Relaxed structures from a DFT study of a vacancy on Ga's site in ZnInGaO4 (R3m); ordered model

They can include metastable forms, forms that only their symmetry keeps from distorting, and reference structures, such as a clean host or a free molecule. Many lattices were held, and may come from another functional.

A supercell with the defect (8 Ga, 9 In, 36 O and 9 Zn atoms, charge -3), relaxed in r2SCAN:
62
Lattice="-4.9757 -8.6182 0 -9.9514 0 0 3.3171 -3.8303 -8.603" pbc="T T T"
Zn -6.63 -3.83 -8.595
Zn -3.293 -9.565 -8.427
Zn -4.953 -6.69 -8.428
Zn -1.673 -6.713 -8.417
O -5.027 -10.555 -8.088
O -1.588 -10.552 -8.056
O -6.677 -7.697 -8.088
O 0.061 -7.701 -8.062
O -4.955 -4.721 -8.056
O -1.662 -4.718 -8.062
O -8.295 -10.536 -8.037
O 1.65 -4.795 -8.029
O -3.307 -9.736 -6.215
O -5.103 -6.621 -6.215
O -1.535 -6.636 -6.22
Ga -8.292 -10.537 -6.075
Ga -4.951 -10.526 -6.086
O -6.635 -9.58 -6.111
Ga -9.966 -7.648 -6.076
Ga -6.612 -7.648 -6.086
O -8.289 -6.697 -6.063
Ga -1.652 -4.812 -6.076
O -6.637 -3.836 -6.114
O 0.011 -3.836 -6.064
Ga -11.63 -10.547 -6.017
O -9.956 -9.585 -6.047
Ga -8.278 -4.783 -6.016
Ga -4.994 -4.805 -6.017
O -3.324 -3.836 -6.047
O -9.933 -7.67 -4.113
O -6.645 -7.693 -4.132
O -8.25 -4.766 -4.052
O -1.654 -4.773 -4.113
O -3.295 -1.906 -4.128
O -0.03 -1.914 -4.132
O -3.329 -7.671 -3.986
O -5.023 -4.747 -4.042
O -6.62 -1.983 -4.042
In -13.272 -9.556 -3.083
In -11.639 -6.723 -3.106
In -8.277 -6.705 -3.052
In -4.957 -6.721 -3.083
In -9.942 -3.821 -3.052
In -9.947 -9.586 -3.049
In -6.626 -9.575 -3.041
In -3.32 -3.826 -3.049
In -6.623 -3.827 -2.606
O -11.561 -8.621 -1.974
O -8.285 -8.622 -1.99
O -5.019 -8.646 -1.954
O -6.614 -5.894 -1.951
O -9.97 -5.76 -2.011
O -3.292 -5.706 -1.974
O -1.655 -2.869 -1.99
O -8.408 -2.786 -1.952
O -4.836 -2.795 -1.923
O -6.635 -3.832 -0.155
Zn -11.612 -8.612 -0.026
Zn -8.283 -8.622 -0.02
Zn -9.964 -5.754 -0.039
Zn -3.311 -5.753 -0.027
Zn -1.655 -2.864 -0.02

A supercell with the defect (24 Ga, 25 In, 100 O and 25 Zn atoms, charge -3), relaxed in r2SCAN:
174
Lattice="-8.2929 -4.7879 8.603 0 9.5758 8.603 -8.2929 4.7879 -8.603" pbc="T T T"
Zn -8.293 4.788 -8.558
O -8.293 4.788 -6.113
Ga -9.94 3.837 -5.993
Ga -6.646 3.837 -5.993
Ga -8.293 6.69 -5.993
O -9.912 3.853 -4.046
O -6.673 3.853 -4.046
O -8.293 6.658 -4.046
In -13.269 1.915 -3.041
In -9.943 1.915 -3.036
In -6.642 1.915 -3.036
In -3.317 1.915 -3.041
In -11.606 4.796 -3.036
In -4.979 4.795 -3.036
In -9.956 7.655 -3.036
In -6.63 7.654 -3.036
In -8.293 10.534 -3.041
In -8.293 4.788 -2.55
O -11.632 2.86 -1.995
O -4.953 2.86 -1.995
O -8.293 8.645 -1.995
O -8.292 2.712 -1.931
O -10.091 5.827 -1.931
O -6.495 5.826 -1.931
O -8.293 4.788 -0.185
Zn -11.637 2.858 -0.024
Zn -4.949 2.858 -0.024
Zn -8.293 8.649 -0.024
Zn -8.293 2.884 0.18
Zn -9.942 5.741 0.18
Zn -6.643 5.74 0.18
O -10.036 1.867 0.513
O -6.549 1.867 0.513
O -11.695 4.739 0.513
O -4.891 4.74 0.513
O -9.951 7.759 0.513
O -6.634 7.759 0.513
O -13.304 1.895 0.565
O -3.281 1.895 0.565
O -8.293 10.575 0.565
O -8.293 2.707 2.33
O -10.095 5.829 2.33
O -6.49 5.829 2.33
Ga -11.61 -0.962 2.533
Ga -4.975 -0.962 2.532
Ga -8.293 -0.945 2.525
O -13.272 -0.007 2.537
O -9.963 -0.025 2.519
O -6.623 -0.025 2.519
O -3.314 -0.007 2.537
Ga -13.259 1.921 2.534
Ga -9.934 1.922 2.503
Ga -6.651 1.922 2.503
Ga -3.326 1.921 2.534
O -14.935 2.874 2.537
O -11.613 2.872 2.508
O -4.973 2.872 2.508
O -1.65 2.874 2.537
Ga -14.932 4.79 2.533
Ga -11.596 4.8 2.503
Ga -4.99 4.8 2.503
Ga -1.654 4.79 2.533
O -13.297 5.749 2.519
O -3.289 5.749 2.519
Ga -9.954 7.643 2.503
Ga -6.631 7.643 2.503
Ga -13.258 7.655 2.525
Ga -3.327 7.655 2.525
O -11.626 8.642 2.519
O -8.293 8.622 2.508
O -4.959 8.642 2.519
Ga -11.614 10.537 2.533
Ga -8.293 10.523 2.534
Ga -4.971 10.537 2.533
O -9.956 11.498 2.537
O -6.629 11.498 2.537
O -11.609 -0.963 4.489
O -8.293 -0.967 4.487
O -4.976 -0.963 4.489
O -13.255 1.923 4.473
O -9.957 1.907 4.469
O -6.629 1.907 4.469
O -3.331 1.923 4.473
O -14.932 4.792 4.489
O -11.62 4.788 4.469
O -4.965 4.788 4.469
O -1.653 4.792 4.489
O -13.277 7.666 4.487
O -9.956 7.67 4.469
O -6.629 7.67 4.469
O -3.309 7.666 4.487
O -11.616 10.536 4.489
O -8.293 10.518 4.473
O -4.97 10.536 4.489
O -8.293 4.788 4.594
In -9.948 0.014 5.542
In -6.638 0.014 5.542
In -11.602 2.878 5.538
In -8.293 2.91 5.493
In -4.983 2.878 5.538
In -13.255 5.742 5.542
In -9.919 5.727 5.493
In -6.666 5.727 5.493
In -3.33 5.742 5.542
In -11.6 8.609 5.542
In -8.293 8.609 5.538
In -4.985 8.609 5.542
In -8.293 -2.871 5.577
In -14.925 8.618 5.577
In -1.66 8.618 5.577
O -9.946 -1.911 6.628
O -6.64 -1.911 6.628
O -11.585 0.959 6.607
O -8.293 0.978 6.603
O -5.001 0.959 6.607
O -9.989 3.809 6.637
O -6.596 3.809 6.637
O -13.255 3.852 6.608
O -3.331 3.852 6.608
O -14.921 6.707 6.628
O -11.593 6.694 6.603
O -8.293 6.747 6.637
O -4.992 6.694 6.603
O -1.664 6.707 6.628
O -13.268 9.57 6.628
O -9.963 9.554 6.608
O -6.622 9.554 6.608
O -3.317 9.57 6.628
Zn -9.934 -1.915 8.608
Zn -6.651 -1.915 8.608
Zn -11.597 0.959 8.576
Zn -8.293 0.973 8.568
Zn -4.988 0.959 8.576
Zn -13.261 3.841 8.576
Zn -9.954 3.829 8.58
Zn -6.631 3.829 8.58
Zn -3.324 3.841 8.576
Zn -14.919 6.718 8.608
Zn -11.597 6.696 8.568
Zn -8.293 6.707 8.58
Zn -4.988 6.696 8.568
Zn -1.666 6.718 8.608
Zn -13.277 9.562 8.608
Zn -9.957 9.565 8.576
Zn -6.628 9.565 8.576
Zn -3.308 9.562 8.608
O -8.293 -2.869 9.194
O -9.928 0 9.16
O -6.657 0 9.16
O -11.608 2.874 9.162
O -8.293 2.878 9.171
O -4.977 2.874 9.162
O -9.947 5.744 9.171
O -6.638 5.744 9.171
O -13.257 5.766 9.16
O -3.328 5.766 9.16
O -14.924 8.617 9.194
O -11.621 8.599 9.16
O -8.293 8.617 9.162
O -4.964 8.599 9.16
O -1.661 8.617 9.194
O -8.293 0.968 11.135
Ga -8.293 2.877 11.138
O -9.951 3.831 11.127
O -6.634 3.831 11.127
Ga -9.948 5.744 11.138
Ga -6.637 5.744 11.138
O -11.601 6.699 11.135
O -8.293 6.704 11.127
O -4.984 6.699 11.135
O -8.293 2.883 13.1
O -9.943 5.741 13.1
O -6.642 5.741 13.1
O -8.293 4.788 15.254

A supercell with the defect (8 Ga, 9 In, 36 O and 9 Zn atoms, charge -3), relaxed in HSE06:
62
Lattice="-4.9688 -8.6062 0 -9.9376 0 0 3.3125 -3.825 -8.6122" pbc="T T T"
Zn -3.292 -9.548 -8.435
Zn -4.948 -6.681 -8.436
Zn -1.668 -6.699 -8.431
O -5.023 -10.537 -8.092
O -1.59 -10.535 -8.063
O -6.67 -7.685 -8.092
O 0.058 -7.688 -8.066
O -4.952 -4.713 -8.063
O -1.662 -4.709 -8.066
O -8.285 -10.519 -8.039
O 1.646 -4.785 -8.034
O -3.305 -9.741 -6.216
O -5.118 -6.599 -6.217
O -1.518 -6.614 -6.221
Ga -8.283 -10.519 -6.079
Ga -4.948 -10.511 -6.087
O -9.946 -9.569 -6.052
O -6.628 -9.564 -6.11
Ga -9.953 -7.634 -6.079
Ga -6.608 -7.634 -6.087
O -8.28 -6.686 -6.068
Ga -1.651 -4.802 -6.08
O -6.63 -3.828 -6.11
O -3.323 -3.828 -6.052
O 0.007 -3.828 -6.068
Ga -11.617 -10.532 -6.02
Ga -8.271 -4.774 -6.023
Ga -4.992 -4.795 -6.021
O -9.922 -7.658 -4.114
O -6.64 -7.68 -4.133
O -8.25 -4.762 -4.06
O -1.656 -4.762 -4.114
O -3.294 -1.901 -4.132
O -0.034 -1.909 -4.133
O -3.328 -7.658 -3.974
O -5.012 -4.741 -4.045
O -6.612 -1.97 -4.045
In -9.936 -9.569 -3.056
In -6.621 -9.559 -3.051
In -13.256 -9.542 -3.089
In -11.625 -6.711 -3.114
In -8.268 -6.692 -3.061
In -4.954 -6.708 -3.089
In -9.93 -3.813 -3.061
In -3.318 -3.819 -3.056
In -6.614 -3.818 -2.622
O -11.546 -8.606 -1.986
O -8.275 -8.608 -2.004
O -5.017 -8.633 -1.969
O -6.61 -5.873 -1.973
O -9.959 -5.749 -2.025
O -3.289 -5.694 -1.986
O -1.655 -2.862 -2.004
O -8.392 -2.786 -1.973
O -4.838 -2.792 -1.944
O -6.625 -3.823 -0.154
Zn -11.598 -8.597 -0.033
Zn -8.275 -8.606 -0.027
Zn -4.967 -8.603 -0.002
Zn -9.952 -5.744 -0.046
Zn -3.308 -5.742 -0.033
Zn -1.655 -2.859 -0.027

A supercell with the defect (8 Ga, 9 In, 36 O and 9 Zn atoms, charge -3), relaxed in PBEsol:
62
Lattice="-4.9748 -8.6167 0 -9.9497 0 0 3.3166 -3.8296 -8.5971" pbc="T T T"
Zn -6.632 -3.826 -8.588
Zn -3.296 -9.558 -8.421
Zn -4.953 -6.689 -8.422
Zn -1.671 -6.707 -8.42
O -5.028 -10.55 -8.086
O -1.591 -10.546 -8.053
O -6.679 -7.692 -8.086
O 0.059 -7.696 -8.061
O -4.956 -4.718 -8.053
O -1.663 -4.714 -8.061
O -8.296 -10.532 -8.035
O 1.646 -4.792 -8.029
O -3.309 -9.721 -6.22
O -5.096 -6.624 -6.22
O -1.549 -6.639 -6.226
Ga -8.294 -10.533 -6.073
Ga -4.949 -10.522 -6.082
O -6.634 -9.575 -6.108
Ga -9.97 -7.64 -6.074
Ga -6.611 -7.641 -6.082
O -8.29 -6.692 -6.059
Ga -1.652 -4.814 -6.074
O -6.639 -3.834 -6.115
O 0.009 -3.834 -6.059
Ga -11.636 -10.542 -6.014
O -9.96 -9.579 -6.043
Ga -8.28 -4.78 -6.013
Ga -4.997 -4.807 -6.014
O -3.326 -3.836 -6.043
O -9.937 -7.663 -4.11
O -6.644 -7.686 -4.128
O -1.656 -4.773 -4.11
O -3.298 -1.903 -4.127
O -0.029 -1.91 -4.128
O -3.333 -7.668 -3.992
O -8.249 -4.761 -4.046
O -5.029 -4.747 -4.038
O -6.625 -1.982 -4.038
In -13.272 -9.55 -3.074
In -9.949 -9.582 -3.051
In -11.642 -6.721 -3.099
In -8.278 -6.699 -3.05
In -4.958 -6.718 -3.074
In -9.942 -3.818 -3.05
In -3.324 -3.824 -3.051
In -6.628 -9.57 -3.04
In -6.625 -3.824 -2.602
O -11.562 -8.618 -1.973
O -8.287 -8.618 -1.992
O -5.021 -8.643 -1.951
O -9.972 -5.757 -2.009
O -3.295 -5.702 -1.973
O -1.658 -2.867 -1.992
O -6.616 -5.892 -1.944
O -8.411 -2.783 -1.945
O -4.836 -2.791 -1.922
O -6.633 -3.827 -0.166
Zn -11.612 -8.608 -0.027
Zn -8.283 -8.616 -0.024
Zn -9.965 -5.75 -0.039
Zn -3.313 -5.748 -0.027
Zn -1.656 -2.861 -0.024
